Relaxed structures: TaNbN2

The amount of Ti in TaNbN2 was varied, by putting it in place of one Nb atom (site 4 of 4) in cells of 48 and 16 atoms. In each cell the atoms and the lattice relaxed.

TaNbN2 (P3m1), relaxed in r2SCAN+SOC:
{"group": "P3m1", "cell": {"a": 2.959, "c": 22.407}, "sites": [["N", "1c", "2/3", "1/3", 0.1255], ["N", "1c", "2/3", "1/3", 0.25], ["N", "1c", "2/3", "1/3", 0.375], ["N", "1c", "2/3", "1/3", 0.4996], ["N", "1c", "2/3", "1/3", 0.6251], ["N", "1c", "2/3", "1/3", 0.7501], ["N", "1c", "2/3", "1/3", 0.8754], ["N", "1c", "2/3", "1/3", 0.9993], ["Nb", "1a", 0, 0, 0.0623], ["Nb", "1a", 0, 0, 0.5629], ["Nb", "1a", 0, 0, 0.8123], ["Nb", "1b", "1/3", "2/3", 0.6876], ["Ta", "1a", 0, 0, 0.3126], ["Ta", "1b", "1/3", "2/3", 0.1872], ["Ta", "1b", "1/3", "2/3", 0.4379], ["Ta", "1b", "1/3", "2/3", 0.9373]]}

TaNbN2 (P3m1), relaxed in HISS:
{"group": "P3m1", "cell": {"a": 2.934, "c": 22.29}, "sites": [["N", "1c", "2/3", "1/3", 0.1248], ["N", "1c", "2/3", "1/3", 0.2499], ["N", "1c", "2/3", "1/3", 0.3753], ["N", "1c", "2/3", "1/3", 0.5003], ["N", "1c", "2/3", "1/3", 0.6253], ["N", "1c", "2/3", "1/3", 0.75], ["N", "1c", "2/3", "1/3", 0.8748], ["N", "1c", "2/3", "1/3", 0.9995], ["Nb", "1a", 0, 0, 0.0621], ["Nb", "1a", 0, 0, 0.5632], ["Nb", "1a", 0, 0, 0.8121], ["Nb", "1b", "1/3", "2/3", 0.6876], ["Ta", "1a", 0, 0, 0.3126], ["Ta", "1b", "1/3", "2/3", 0.187], ["Ta", "1b", "1/3", "2/3", 0.4382], ["Ta", "1b", "1/3", "2/3", 0.9371]]}

Ti substituting for Nb (site 4 of 4) in TaNbN2 (P3m1), 8.33% Ti, relaxed in r2SCAN:
{"group": "P31m", "cell": {"a": 5.124, "c": 22.328}, "sites": [["N", "3c", 0, 0.6667, 0.2498], ["N", "3c", 0, 0.6667, 0.3753], ["N", "3c", 0, 0.6667, 0.5004], ["N", "3c", 0, 0.6667, 0.1246], ["N", "3c", 0, 0.6667, 0.6262], ["N", "3c", 0, 0.6668, 0.9983], ["N", "3c", 0, 0.6687, 0.8747], ["N", "3c", 0, 0.6689, 0.7508], ["Nb", "1a", 0, 0, 0.0612], ["Nb", "1a", 0, 0, 0.564], ["Nb", "2b", "1/3", "2/3", 0.0612], ["Nb", "2b", "1/3", "2/3", 0.564], ["Nb", "2b", "1/3", "2/3", 0.8123], ["Nb", "3c", 0, 0.3333, 0.6891], ["Ta", "1a", 0, 0, 0.3126], ["Ta", "2b", "1/3", "2/3", 0.3126], ["Ta", "3c", 0, 0.3334, 0.1867], ["Ta", "3c", 0, 0.3334, 0.4385], ["Ta", "3c", 0, 0.3335, 0.9357], ["Ti", "1a", 0, 0, 0.8122]]}

Ti substituting for Nb (site 4 of 4) in TaNbN2 (P3m1), 8.33% Ti, relaxed in PBEsol:
{"group": "P31m", "cell": {"a": 5.109, "c": 22.065}, "sites": [["N", "3c", 0, 0.6667, 0.3754], ["N", "3c", 0, 0.6667, 0.2497], ["N", "3c", 0, 0.6667, 0.5006], ["N", "3c", 0, 0.6667, 0.1245], ["N", "3c", 0, 0.6667, 0.6263], ["N", "3c", 0, 0.6668, 0.9983], ["N", "3c", 0, 0.669, 0.8744], ["N", "3c", 0, 0.6692, 0.7508], ["Nb", "1a", 0, 0, 0.0612], ["Nb", "1a", 0, 0, 0.5641], ["Nb", "2b", "1/3", "2/3", 0.0612], ["Nb", "2b", "1/3", "2/3", 0.5641], ["Nb", "2b", "1/3", "2/3", 0.8122], ["Nb", "3c", 0, 0.3334, 0.6891], ["Ta", "1a", 0, 0, 0.3126], ["Ta", "2b", "1/3", "2/3", 0.3126], ["Ta", "3c", 0, 0.3333, 0.4386], ["Ta", "3c", 0, 0.3333, 0.1866], ["Ta", "3c", 0, 0.3335, 0.9357], ["Ti", "1a", 0, 0, 0.8121]]}

Ti substituting for Nb (site 4 of 4) in TaNbN2 (P3m1), 8.33% Ti, relaxed in r2SCAN+SOC:
{"group": "P31m", "cell": {"a": 5.123, "c": 22.325}, "sites": [["N", "3c", 0, 0.6667, 0.3753], ["N", "3c", 0, 0.6667, 0.2498], ["N", "3c", 0, 0.6667, 0.5003], ["N", "3c", 0, 0.6667, 0.1247], ["N", "3c", 0, 0.6667, 0.6262], ["N", "3c", 0, 0.6668, 0.9983], ["N", "3c", 0, 0.6687, 0.8747], ["N", "3c", 0, 0.6689, 0.7508], ["Nb", "1a", 0, 0, 0.0612], ["Nb", "1a", 0, 0, 0.5639], ["Nb", "2b", "1/3", "2/3", 0.0613], ["Nb", "2b", "1/3", "2/3", 0.5639], ["Nb", "2b", "1/3", "2/3", 0.8123], ["Nb", "3c", 0, 0.3333, 0.6891], ["Ta", "1a", 0, 0, 0.3125], ["Ta", "2b", "1/3", "2/3", 0.3125], ["Ta", "3c", 0, 0.3334, 0.1867], ["Ta", "3c", 0, 0.3334, 0.4384], ["Ta", "3c", 0, 0.3335, 0.9358], ["Ti", "1a", 0, 0, 0.8122]]}

Ti substituting for Nb (site 4 of 4) in TaNbN2 (P3m1), 8.33% Ti, relaxed in HSE06:
{"group": "P31m", "cell": {"a": 5.102, "c": 22.197}, "sites": [["N", "3c", 0, 0.6667, 0.3756], ["N", "3c", 0, 0.6667, 0.2497], ["N", "3c", 0, 0.6667, 0.124], ["N", "3c", 0, 0.6667, 0.5011], ["N", "3c", 0, 0.6668, 0.6265], ["N", "3c", 0, 0.6669, 0.9983], ["N", "3c", 0, 0.6689, 0.8742], ["N", "3c", 0, 0.669, 0.7507], ["Nb", "1a", 0, 0, 0.061], ["Nb", "1a", 0, 0, 0.5643], ["Nb", "2b", "1/3", "2/3", 0.061], ["Nb", "2b", "1/3", "2/3", 0.5643], ["Nb", "2b", "1/3", "2/3", 0.8121], ["Nb", "3c", 0, 0.3335, 0.6892], ["Ta", "1a", 0, 0, 0.3126], ["Ta", "2b", "1/3", "2/3", 0.3126], ["Ta", "3c", 0, 0.3334, 0.1865], ["Ta", "3c", 0, 0.3334, 0.4388], ["Ta", "3c", 0, 0.3336, 0.9355], ["Ti", "1a", 0, 0, 0.812]]}

Ti substituting for Nb (site 4 of 4) in TaNbN2 (P3m1), 8.33% Ti, relaxed in HISS:
{"group": "P31m", "cell": {"a": 5.082, "c": 22.194}, "sites": [["N", "3c", 0, 0.6667, 0.3756], ["N", "3c", 0, 0.6667, 0.2496], ["N", "3c", 0, 0.6667, 0.124], ["N", "3c", 0, 0.6667, 0.5011], ["N", "3c", 0, 0.6668, 0.6264], ["N", "3c", 0, 0.6669, 0.9984], ["N", "3c", 0, 0.6687, 0.8743], ["N", "3c", 0, 0.6688, 0.7506], ["Nb", "1a", 0, 0, 0.0609], ["Nb", "1a", 0, 0, 0.5643], ["Nb", "2b", "1/3", "2/3", 0.061], ["Nb", "2b", "1/3", "2/3", 0.5643], ["Nb", "2b", "1/3", "2/3", 0.8121], ["Nb", "3c", 0, 0.3334, 0.6892], ["Ta", "1a", 0, 0, 0.3126], ["Ta", "2b", "1/3", "2/3", 0.3126], ["Ta", "3c", 0, 0.3334, 0.1865], ["Ta", "3c", 0, 0.3334, 0.4388], ["Ta", "3c", 0, 0.3335, 0.9355], ["Ti", "1a", 0, 0, 0.812]]}

Ti substituting for Nb (site 4 of 4) in TaNbN2 (P3m1), 25% Ti, relaxed in r2SCAN:
16
Lattice="2.9557 0 0 -1.4778 2.5597 0 0 0 22.1736" pbc="T T T"
Nb 1.478 0.853 1.314
N 0 1.706 2.731
Ta 0 0 4.118
N 0 1.706 5.528
Ta 1.478 0.853 6.931
N 0 1.706 8.332
Ta 0 0 9.744
N 0 1.706 11.127
Nb 1.478 0.853 12.548
N 0 1.706 13.937
Nb 0 0 15.349
N 0 1.706 16.702
Ti 1.478 0.853 18.011
N 0 1.706 19.342
Ta 0 0 20.679
N 0 1.706 22.082

Ti substituting for Nb (site 4 of 4) in TaNbN2 (P3m1), 25% Ti, relaxed in PBEsol:
16
Lattice="2.9469 0 0 -1.4734 2.5521 0 0 0 21.9156" pbc="T T T"
Nb 1.473 0.851 1.301
N 0 1.701 2.699
Ta 0 0 4.07
N 0 1.701 5.464
Ta 1.473 0.851 6.851
N 0 1.701 8.237
Ta 0 0 9.632
N 0 1.701 11
Nb 1.473 0.851 12.402
N 0 1.701 13.772
Nb 0 0 15.166
N 0 1.701 16.503
Ti 1.473 0.851 17.799
N 0 1.701 19.115
Ta 0 0 20.441
N 0 1.701 21.83

Ti substituting for Nb (site 4 of 4) in TaNbN2 (P3m1), 25% Ti, relaxed in r2SCAN+SOC:
16
Lattice="2.9551 0 0 -1.4776 2.5592 0 0 0 22.1706" pbc="T T T"
Nb 1.478 0.853 1.315
N 0 1.706 2.732
Ta 0 0 4.118
N 0 1.706 5.528
Ta 1.478 0.853 6.93
N 0 1.706 8.331
Ta 0 0 9.741
N 0 1.706 11.123
Nb 1.478 0.853 12.546
N 0 1.706 13.934
Nb 0 0 15.347
N 0 1.706 16.7
Ti 1.478 0.853 18.009
N 0 1.706 19.34
Ta 0 0 20.677
N 0 1.706 22.079

Ti substituting for Nb (site 4 of 4) in TaNbN2 (P3m1), 25% Ti, relaxed in HSE06:
16
Lattice="2.9426 0 0 -1.4713 2.5484 0 0 0 22.0543" pbc="T T T"
Nb 1.471 0.849 1.302
N 0 1.699 2.702
Ta 0 0 4.09
N 0 1.699 5.494
Ta 1.471 0.849 6.894
N 0 1.699 8.294
Ta 0 0 9.699
N 0 1.699 11.084
Nb 1.471 0.849 12.489
N 0 1.699 13.868
Nb 0 0 15.268
N 0 1.699 16.609
Ti 1.471 0.849 17.911
N 0 1.699 19.229
Ta 0 0 20.564
N 0 1.699 21.963

Ti substituting for Nb (site 4 of 4) in TaNbN2 (P3m1), 25% Ti, relaxed in HISS:
16
Lattice="2.9317 0 0 -1.4658 2.5389 0 0 0 22.0331" pbc="T T T"
Nb 1.466 0.846 1.299
N 0 1.693 2.697
Ta 0 0 4.086
N 0 1.693 5.488
Ta 1.466 0.846 6.888
N 0 1.693 8.286
Ta 0 0 9.69
N 0 1.693 11.075
Nb 1.466 0.846 12.478
N 0 1.693 13.857
Nb 0 0 15.256
N 0 1.693 16.595
Ti 1.466 0.846 17.894
N 0 1.693 19.209
Ta 0 0 20.542
N 0 1.693 21.941
